Relaxed structures: NbAl3

In NbAl3, one Nb atom in 9 was replaced by Mg or Au. All runs used one cell of 36 atoms, in which the atoms and the lattice relaxed.

NbAl3 (I4/mmm), relaxed in HSE03:
{"group": "I4/mmm", "cell": {"a": 3.831, "c": 8.589}, "sites": [["Al", "2b", 0, 0, 0.5], ["Al", "4d", 0, 0.5, 0.25], ["Nb", "2a", 0, 0, 0]]}

Mg substituting for Nb in NbAl3 (I4/mmm), 1 in 9, relaxed in r2SCAN:
{"group": "I4/mmm", "cell": {"a": 11.562, "c": 8.574}, "sites": [["Al", "2b", 0, 0, 0.5], ["Al", "4d", 0, 0.5, 0.25], ["Al", "8h", 0.1693, 0.1693, 0], ["Al", "8j", 0, 0.3332, 0.5], ["Al", "16k", 0.1667, 0.3333, 0.25], ["Al", "16n", 0, 0.1686, 0.251], ["Mg", "2a", 0, 0, 0], ["Nb", "8h", 0.1654, 0.1654, 0.5], ["Nb", "8i", 0, 0.3337, 0]]}

Mg substituting for Nb in NbAl3 (I4/mmm), 1 in 9, relaxed in PBEsol:
{"group": "I4/mmm", "cell": {"a": 11.539, "c": 8.562}, "sites": [["Al", "2b", 0, 0, 0.5], ["Al", "4d", 0, 0.5, 0.25], ["Al", "8h", 0.1694, 0.1694, 0], ["Al", "8j", 0, 0.3332, 0.5], ["Al", "16k", 0.1667, 0.3333, 0.25], ["Al", "16n", 0, 0.1688, 0.2511], ["Mg", "2a", 0, 0, 0], ["Nb", "8h", 0.1653, 0.1653, 0.5], ["Nb", "8i", 0, 0.334, 0]]}

Mg substituting for Nb in NbAl3 (I4/mmm), 1 in 9, relaxed in r2SCAN+SOC:
{"group": "I4/mmm", "cell": {"a": 11.562, "c": 8.573}, "sites": [["Al", "2b", 0, 0, 0.5], ["Al", "4d", 0, 0.5, 0.25], ["Al", "8h", 0.1693, 0.1693, 0], ["Al", "8j", 0, 0.3332, 0.5], ["Al", "16k", 0.1667, 0.3333, 0.25], ["Al", "16n", 0, 0.1686, 0.251], ["Mg", "2a", 0, 0, 0], ["Nb", "8h", 0.1654, 0.1654, 0.5], ["Nb", "8i", 0, 0.3337, 0]]}

Mg substituting for Nb in NbAl3 (I4/mmm), 1 in 9, relaxed in HSE03:
{"group": "I4/mmm", "cell": {"a": 11.558, "c": 8.59}, "sites": [["Al", "2b", 0, 0, 0.5], ["Al", "4d", 0, 0.5, 0.25], ["Al", "8h", 0.1697, 0.1697, 0], ["Al", "8j", 0, 0.3332, 0.5], ["Al", "16k", 0.1667, 0.3333, 0.25], ["Al", "16n", 0, 0.1687, 0.2514], ["Mg", "2a", 0, 0, 0], ["Nb", "8h", 0.1653, 0.1653, 0.5], ["Nb", "8i", 0, 0.3337, 0]]}

Mg substituting for Nb in NbAl3 (I4/mmm), 1 in 9, relaxed in HSE06:
{"group": "I4/mmm", "cell": {"a": 11.548, "c": 8.587}, "sites": [["Al", "2b", 0, 0, 0.5], ["Al", "4d", 0, 0.5, 0.25], ["Al", "8h", 0.1698, 0.1698, 0], ["Al", "8j", 0, 0.3332, 0.5], ["Al", "16k", 0.1667, 0.3333, 0.25], ["Al", "16n", 0, 0.1687, 0.2515], ["Mg", "2a", 0, 0, 0], ["Nb", "8h", 0.1653, 0.1653, 0.5], ["Nb", "8i", 0, 0.3336, 0]]}

Au substituting for Nb in NbAl3 (I4/mmm), 1 in 9, relaxed in r2SCAN:
{"group": "I4/mmm", "cell": {"a": 11.601, "c": 8.477}, "sites": [["Al", "2b", 0, 0, 0.5], ["Al", "4d", 0, 0.5, 0.25], ["Al", "8h", 0.1674, 0.1674, 0], ["Al", "8j", 0, 0.3333, 0.5], ["Al", "16k", 0.1667, 0.3333, 0.25], ["Al", "16n", 0, 0.1702, 0.2489], ["Au", "2a", 0, 0, 0], ["Nb", "8h", 0.1639, 0.1639, 0.5], ["Nb", "8i", 0, 0.336, 0]]}

Au substituting for Nb in NbAl3 (I4/mmm), 1 in 9, relaxed in PBEsol:
{"group": "I4/mmm", "cell": {"a": 11.572, "c": 8.471}, "sites": [["Al", "2b", 0, 0, 0.5], ["Al", "4d", 0, 0.5, 0.25], ["Al", "8h", 0.1672, 0.1672, 0], ["Al", "8j", 0, 0.3333, 0.5], ["Al", "16k", 0.1667, 0.3333, 0.25], ["Al", "16n", 0, 0.1702, 0.249], ["Au", "2a", 0, 0, 0], ["Nb", "8h", 0.1639, 0.1639, 0.5], ["Nb", "8i", 0, 0.3362, 0]]}

Au substituting for Nb in NbAl3 (I4/mmm), 1 in 9, relaxed in r2SCAN+SOC:
{"group": "I4/mmm", "cell": {"a": 11.6, "c": 8.475}, "sites": [["Al", "2b", 0, 0, 0.5], ["Al", "4d", 0, 0.5, 0.25], ["Al", "8h", 0.1672, 0.1672, 0], ["Al", "8j", 0, 0.3333, 0.5], ["Al", "16k", 0.1667, 0.3333, 0.25], ["Al", "16n", 0, 0.17, 0.2487], ["Au", "2a", 0, 0, 0], ["Nb", "8h", 0.1639, 0.1639, 0.5], ["Nb", "8i", 0, 0.3361, 0]]}

Au substituting for Nb in NbAl3 (I4/mmm), 1 in 9, relaxed in HSE03:
{"group": "I4/mmm", "cell": {"a": 11.597, "c": 8.496}, "sites": [["Al", "2b", 0, 0, 0.5], ["Al", "4d", 0, 0.5, 0.25], ["Al", "8h", 0.1678, 0.1678, 0], ["Al", "8j", 0, 0.3334, 0.5], ["Al", "16k", 0.1666, 0.3334, 0.25], ["Al", "16n", 0, 0.1702, 0.2495], ["Au", "2a", 0, 0, 0], ["Nb", "8h", 0.1638, 0.1638, 0.5], ["Nb", "8i", 0, 0.3358, 0]]}

Au substituting for Nb in NbAl3 (I4/mmm), 1 in 9, relaxed in HSE06:
{"group": "I4/mmm", "cell": {"a": 11.587, "c": 8.491}, "sites": [["Al", "2b", 0, 0, 0.5], ["Al", "4d", 0, 0.5, 0.25], ["Al", "8h", 0.168, 0.168, 0], ["Al", "8j", 0, 0.3335, 0.5], ["Al", "16k", 0.1666, 0.3334, 0.25], ["Al", "16n", 0, 0.1702, 0.2495], ["Au", "2a", 0, 0, 0], ["Nb", "8h", 0.1638, 0.1638, 0.5], ["Nb", "8i", 0, 0.3357, 0]]}
